Relaxed structures: TaMo2B6

Shear strain was applied to TaMo2B6 between [11-20] and [1-100]. The strain is the decrease of the right angle between them, in hundredths of a radian. Only the atoms relaxed in the strained cells.

TaMo2B6 (P6/mmm), +1.5% shear strain between [11-20] and [1-100], relaxed in PBEsol (GPAW):
{"group": "P2/m", "cell": {"a": 3.038, "b": 9.752, "c": 3.057, "beta": 119.35}, "sites": [["B", "2m", 0.3333, 0, 0.6668], ["B", "4o", 0.3333, 0.3322, 0.6665], ["Mo", "2i", 0, 0.165, 0], ["Ta", "1b", 0, 0.5, 0]]}

TaMo2B6 (P6/mmm), +3% shear strain between [11-20] and [1-100], relaxed in PBEsol (GPAW):
{"group": "P2/m", "cell": {"a": 3.018, "b": 9.752, "c": 3.058, "beta": 118.71}, "sites": [["B", "2m", 0.3333, 0, 0.6671], ["B", "4o", 0.3331, 0.3321, 0.6665], ["Mo", "2i", 0, 0.165, 0], ["Ta", "1b", 0, 0.5, 0]]}

TaMo2B6 (P6/mmm), +4.5% shear strain between [11-20] and [1-100], relaxed in PBEsol (GPAW):
{"group": "P2/m", "cell": {"a": 2.998, "b": 9.752, "c": 3.058, "beta": 118.05}, "sites": [["B", "2m", "1/3", 0, 0.6674], ["B", "4o", 0.3329, 0.3321, 0.6665], ["Mo", "2i", 0, 0.165, 0], ["Ta", "1b", 0, 0.5, 0]]}
